Sr2MnI6 (P-31m)

Sr2MnI6 was derived from Ca2MnI6 (P-31m) by replacing Ca by Sr.

Our DFT code relaxed the cell in r2SCAN+rVV10, with our DFT code's soft PAW datasets, plane waves to 500 eV, Gaussian smearing of 0.02 eV. That geometry also served for the hybrid HSE06 (VASP) and the hybrid HISS (our DFT code). A copy was also relaxed with rVV10 (our DFT code).

Computing times, on virtual CPUs of a shared AMD EPYC server
Method | k-points | One run
r2SCAN+rVV10 (our DFT code) | 4×4×4 | 81 s on 2 CPUs
rVV10 (our DFT code) | 4×4×4 | 50 s on 2 CPUs
r2SCAN (VASP) | 4×4×4 | not given
HLE17 (VASP) | 4×4×4 | not given
HSE06 (VASP) | 2×2×2 | not given
HISS (our DFT code) | 2×2×2 | 84 s on 2 CPUs
PBEsol+DMFT (w2dynamics) | 6×6×6 | not given
One run is the wall time to compute the 9-atom cell from scratch, at fixed geometry with those k-points, plus any analysis of its bands, orbitals and charges, which differs between methods. DMFT's k-points and times are for primitive cells, which can have fewer atoms, and one run covers its bands and all the iterations of its loop.

Spin-orbit coupling is left out of the properties listed below, though the crystal holds I. The formation energy's elemental references include the I2 molecule and antiferromagnetic fcc Mn. HISS is a doubly range-separated hybrid on PBE, with exact exchange only at middle range. Bulk Sr2MnI6 was computed with parallel spins. At its relaxed geometry under rVV10, the lower of two antiparallel starts ends within 15 meV per magnetic atom, so the true order is left open.

Property | r2SCAN+rVV10 | HSE06 | rVV10 | HISS
Band gap (eV) | 2.98 | 4.12 | 1.78 | 4.56
Formation energy (eV/atom) | −1.812 | n/a | −1.589 | n/a
Spin moment per atom (μB) | 0.56 | 0.56 | 0.56 | 0.56
Volume per atom (Å³) | 41.73 | n/a | 41.49 | n/a
Bulk modulus (GPa) | n/a | n/a | 16 | n/a
Shear modulus (GPa) | n/a | n/a | 7 | n/a

In r2SCAN+rVV10 the valence edge is mainly I p and Mn d; the conduction edge is mainly Mn d. Dynamical mean-field theory (PBEsol+DMFT in w2dynamics; U = 6.8 eV and J = 0.76 eV on Mn d; a static U of 3 eV on I p) describes the paramagnet at 600 K. Such results depend on U and J, and a gap is typically 0.6 eV off. The paramagnet is an insulator, whose states are 23% Mn d just below the gap and 1% just above. It has a gap of about 4.1 eV and unscreened d moments of up to 4.9 μB.

At 0 K, r2SCAN+rVV10 finds no imaginary vibration at the zone centre.

The crystal is trigonal (P-31m). Its primitive cell in extended XYZ format, in Å:
9
Lattice="7.8699 0 0 -3.9349 6.8155 0 0 0 7.0022" pbc="T T T"
Sr 0 4.544 0
Sr 3.935 2.272 0
Mn 0 0 0
I 2.376 0 1.748
I 5.494 0 5.254
I -1.188 2.058 1.748
I -2.747 4.758 5.254
I 2.747 4.758 1.748
I 1.188 2.058 5.254

Sr has 6 I at 3.26 Å; Mn has 6 I at 2.95 Å.